Relaxed structures: BaTiO3

In BaTiO3, one Ba atom in 6 (site 1 of 2) was replaced by Gd, Hf or Bi. All runs used one cell of 30 atoms, in which the atoms and the lattice relaxed.

BaTiO3 (C2221), relaxed in r2SCANh:
{"group": "C222_1", "cell": {"a": 5.742, "b": 9.889, "c": 13.948}, "sites": [["Ba", "4b", 0, 0.0007, 0.75], ["Ba", "8c", 0.0131, 0.3341, 0.5967], ["O", "4b", 0, 0.4794, 0.25], ["O", "8c", 0.0007, 0.1645, 0.4196], ["O", "8c", 0.2237, 0.2566, 0.2529], ["O", "8c", 0.2472, 0.0821, 0.5805], ["O", "8c", 0.2489, 0.0842, 0.9191], ["Ti", "4a", 0.025, 0, 0.5], ["Ti", "8c", 0.0216, 0.3318, 0.3462]]}

Gd substituting for Ba (site 1 of 2) in BaTiO3 (C2221), 1 in 6, spin-polarized, relaxed in PBEsol (doubtful: the result may have an error that comes from the set-up or the analysis):
30
Lattice="2.8215 -4.885 0.0432 2.8707 4.9135 -0.0618 -0.0451 -0.1475 13.8419" pbc="T T T"
Ti 2.822 4.806 -0.008
O 2.857 -3.303 1.052
O 1.413 -0.831 1.068
O 4.271 -0.794 1.11
Ba 2.837 1.582 1.346
Ti 2.816 -1.688 2.184
O 1.536 -2.418 3.422
O 4.133 -2.392 3.436
O 2.815 -0.173 3.474
Ba -0.003 -0.049 3.487
Ti 2.854 -1.636 4.836
Ba 2.863 1.623 5.52
O 2.858 -3.317 5.764
O 4.274 -0.838 5.84
O 1.397 -0.892 5.857
Ti 2.838 -4.848 6.995
O 4.293 1.013 7.92
O 1.474 0.904 7.966
O 2.811 3.488 8.235
Ba 2.823 -1.623 8.257
Ti 2.885 1.677 8.964
O 3.14 0.116 10.22
O 1.519 2.311 10.377
O 4.02 2.55 10.412
Gd 2.627 4.375 10.6
Ti 2.75 1.374 11.648
O 1.279 0.442 12.41
Ba 2.719 -1.916 12.581
O 4.239 0.56 12.578
O 2.724 3.016 12.691

Gd substituting for Ba (site 1 of 2) in BaTiO3 (C2221), 1 in 6, spin-polarized, relaxed in r2SCAN (doubtful: the result may have an error that comes from the set-up or the analysis):
30
Lattice="2.8402 -4.9169 0.0449 2.8927 4.9473 -0.0658 -0.0505 -0.1554 13.9519" pbc="T T T"
Ti 2.828 4.835 0.006
O 2.869 -3.332 1.058
O 1.41 -0.842 1.073
O 4.303 -0.802 1.106
Ba 2.84 1.588 1.343
Ti 2.811 -1.705 2.221
O 1.546 -2.435 3.436
O 4.136 -2.406 3.459
O 2.829 -0.193 3.487
Ba 2.881 4.895 3.456
Ti 2.878 -1.648 4.903
Ba 2.883 1.633 5.569
O 2.874 -3.328 5.818
O 1.411 -0.893 5.893
O 4.297 -0.842 5.875
Ti 2.863 -4.878 7.067
O 1.489 0.897 8.036
O 4.326 1.005 7.994
Ba 2.843 -1.637 8.333
O 2.831 3.493 8.283
Ti 2.912 1.687 9.028
O 3.159 0.127 10.311
O 1.547 2.317 10.456
O 4.048 2.566 10.48
Gd 2.653 4.401 10.687
Ti 2.769 1.378 11.736
O 1.302 0.453 12.504
Ba 2.735 -1.932 12.682
O 4.271 0.562 12.667
O 2.746 3.046 12.766

Gd substituting for Ba (site 1 of 2) in BaTiO3 (C2221), 1 in 6, spin-polarized, relaxed in r2SCANh (doubtful: the result may have an error that comes from the set-up or the analysis):
30
Lattice="2.834 -4.9018 0.0402 2.8856 4.9317 -0.0529 -0.031 -0.1306 13.9136" pbc="T T T"
Ti 5.642 -0.084 0.051
O 2.869 -3.306 1.064
O 1.421 -0.84 1.078
O 4.298 -0.795 1.113
Ba 2.823 1.581 1.358
Ti 2.777 -1.715 2.189
O 1.547 -2.421 3.42
O 4.126 -2.387 3.475
O 2.83 -0.191 3.505
Ba -0.002 -0.043 3.509
Ti 2.903 -1.619 4.876
Ba 2.895 1.642 5.56
O 2.873 -3.31 5.808
O 1.42 -0.874 5.879
O 4.299 -0.83 5.873
Ti 2.879 -4.853 7.038
O 1.503 0.901 8.017
O 4.334 1.005 7.991
Ba 2.853 -1.625 8.307
O 2.843 3.495 8.266
Ti 2.917 1.68 9.018
O 3.154 0.146 10.285
O 1.56 2.333 10.42
O 4.05 2.564 10.457
Gd 2.661 4.416 10.647
Ti 2.779 1.404 11.726
O 1.304 0.477 12.464
Ba 2.74 -1.9 12.639
O 4.266 0.593 12.641
O 2.756 3.054 12.738

Gd substituting for Ba (site 1 of 2) in BaTiO3 (C2221), 1 in 6, spin-polarized, relaxed in HSE06 (doubtful: the result may have an error that comes from the set-up or the analysis):
30
Lattice="2.8299 -4.8994 0.0435 2.889 4.9337 -0.0614 -0.0435 -0.1471 13.9222" pbc="T T T"
Ti 5.63 -0.09 0.056
O 2.863 -3.306 1.066
O 1.419 -0.846 1.081
O 4.295 -0.794 1.114
Ba 2.81 1.573 1.367
Ti 2.759 -1.724 2.195
O 1.537 -2.428 3.416
O 4.112 -2.387 3.477
O 2.817 -0.202 3.509
Ba 2.881 4.884 3.456
Ti 2.902 -1.621 4.886
Ba 2.894 1.64 5.557
O 2.867 -3.316 5.804
O 1.416 -0.882 5.883
O 4.29 -0.833 5.872
Ti 2.878 -4.847 7.048
O 1.508 0.91 8.005
O 4.332 1.02 7.98
Ba 2.85 -1.624 8.316
O 2.843 3.503 8.267
Ti 2.922 1.686 9.01
O 3.151 0.153 10.273
O 1.561 2.322 10.421
O 4.045 2.559 10.456
Gd 2.649 4.391 10.666
Ti 2.766 1.385 11.724
O 1.303 0.458 12.462
O 4.255 0.571 12.636
Ba 2.719 -1.927 12.653
O 2.747 3.03 12.74

Hf substituting for Ba (site 1 of 2) in BaTiO3 (C2221), 1 in 6, relaxed in PBEsol (doubtful: the result may have an error that comes from the set-up or the analysis):
30
Lattice="2.8315 -4.8508 0.0986 2.9051 4.8934 0.0525 0.3657 -0.0624 13.7854" pbc="T T T"
O 2.883 -3.227 1.105
O 4.369 -0.731 1.136
O 1.506 -0.753 1.235
Ba 2.982 1.64 1.435
Ti 2.972 -1.608 2.189
O 4.212 -2.351 3.507
O 1.613 -2.372 3.57
O 2.924 -0.119 3.573
Ba 5.793 0.047 3.566
Ti 2.849 -1.601 4.826
Ba 2.888 1.661 5.557
O 3.033 -3.239 5.948
O 4.389 -0.772 5.872
O 1.47 -0.807 5.985
Ti 5.586 0.042 7.003
O 4.124 1.017 7.853
Ba 2.81 -1.623 8.235
O 2.643 3.399 8.271
O 1.174 0.644 8.827
Ti 2.847 1.595 9.162
O 3.688 0.187 10.23
O 4.285 2.857 10.348
Hf 5.712 -0.461 10.366
O 1.927 2.567 10.636
Ti 3.46 1.541 11.713
O 5.213 0.58 12.22
Ba 3.333 -1.752 12.673
O 2.17 0.65 12.725
O 3.572 3.042 12.911
Ti 0.579 -0.154 13.748

Hf substituting for Ba (site 1 of 2) in BaTiO3 (C2221), 1 in 6, relaxed in r2SCAN (doubtful: the result may have an error that comes from the set-up or the analysis):
30
Lattice="2.8769 -4.906 0.0843 2.937 4.9406 0.048 0.3246 -0.0493 13.8084" pbc="T T T"
O 2.907 -3.251 1.093
O 4.386 -0.752 1.137
O 1.516 -0.765 1.248
Ba 3.038 1.658 1.398
Ti 3.06 -1.626 2.123
O 4.21 -2.38 3.467
Ba 5.853 0.043 3.54
O 1.622 -2.41 3.614
O 2.929 -0.174 3.58
Ti 2.792 -1.631 4.837
Ba 2.862 1.667 5.594
O 3.07 -3.281 5.95
O 4.445 -0.78 5.859
O 1.505 -0.828 5.988
Ti 5.569 0.046 7.026
O 4.201 1.024 7.86
Ba 2.835 -1.648 8.282
O 2.666 3.479 8.274
O 1.171 0.657 8.911
Ti 2.857 1.609 9.24
O 3.738 0.16 10.235
Hf 5.762 -0.458 10.368
O 4.321 2.913 10.399
O 1.918 2.643 10.644
Ti 3.459 1.569 11.625
O 5.271 0.592 12.211
Ba 3.334 -1.763 12.629
O 2.13 0.657 12.751
O 3.546 3.141 12.926
Ti 0.627 -0.134 13.671

Bi substituting for Ba (site 1 of 2) in BaTiO3 (C2221), 1 in 6, relaxed in PBEsol (doubtful: the result may have an error that comes from the set-up or the analysis):
{"group": "Amm2", "cell": {"a": 13.879, "b": 5.713, "c": 9.85}, "sites": [["Ba", "2b", 0.5, 0, 0.0014], ["Ba", "4c", 0.156, 0, 0.6718], ["Ba", "4c", 0.3503, 0, 0.3344], ["Bi", "2a", 0, 0, 0.0594], ["O", "2a", 0, 0, 0.4749], ["O", "2b", 0.5, 0, 0.5153], ["O", "4c", 0.1586, 0, 0.153], ["O", "4c", 0.3311, 0, 0.8362], ["O", "4d", 0, 0.2229, 0.2381], ["O", "4e", 0.5, 0.2269, 0.7431], ["O", "8f", 0.171, 0.2465, 0.4103], ["O", "8f", 0.3288, 0.2465, 0.0851], ["Ti", "4c", 0.1009, 0, 0.3403], ["Ti", "4c", 0.2537, 0, 0.9993], ["Ti", "4c", 0.4049, 0, 0.6674]]}

Bi substituting for Ba (site 1 of 2) in BaTiO3 (C2221), 1 in 6, relaxed in r2SCAN (doubtful: the result may have an error that comes from the set-up or the analysis):
{"group": "Amm2", "cell": {"a": 13.957, "b": 5.758, "c": 9.92}, "sites": [["Ba", "2b", 0.5, 0, 0.0016], ["Ba", "4c", 0.156, 0, 0.6719], ["Ba", "4c", 0.3498, 0, 0.3346], ["Bi", "2a", 0, 0, 0.0619], ["O", "2a", 0, 0, 0.4727], ["O", "2b", 0.5, 0, 0.5169], ["O", "4c", 0.1585, 0, 0.1525], ["O", "4c", 0.3309, 0, 0.8363], ["O", "4d", 0, 0.2208, 0.2372], ["O", "4e", 0.5, 0.2247, 0.7426], ["O", "8f", 0.171, 0.245, 0.4101], ["O", "8f", 0.3287, 0.2462, 0.085], ["Ti", "4c", 0.1013, 0, 0.3407], ["Ti", "4c", 0.2539, 0, 0.9997], ["Ti", "4c", 0.4049, 0, 0.6677]]}

Bi substituting for Ba (site 1 of 2) in BaTiO3 (C2221), 1 in 6, relaxed in HSE06 (doubtful: the result may have an error that comes from the set-up or the analysis):
{"group": "Amm2", "cell": {"a": 13.92, "b": 5.737, "c": 9.89}, "sites": [["Ba", "2b", 0.5, 0, 0.0021], ["Ba", "4c", 0.156, 0, 0.672], ["Ba", "4c", 0.3503, 0, 0.3348], ["Bi", "2a", 0, 0, 0.0626], ["O", "2a", 0, 0, 0.4713], ["O", "2b", 0.5, 0, 0.5181], ["O", "4c", 0.1584, 0, 0.152], ["O", "4c", 0.3309, 0, 0.8364], ["O", "4d", 0, 0.2201, 0.237], ["O", "4e", 0.5, 0.2233, 0.7425], ["O", "8f", 0.1712, 0.2443, 0.4098], ["O", "8f", 0.3288, 0.2462, 0.0851], ["Ti", "4c", 0.1015, 0, 0.3406], ["Ti", "4c", 0.2539, 0, 0.9997], ["Ti", "4c", 0.4046, 0, 0.6679]]}
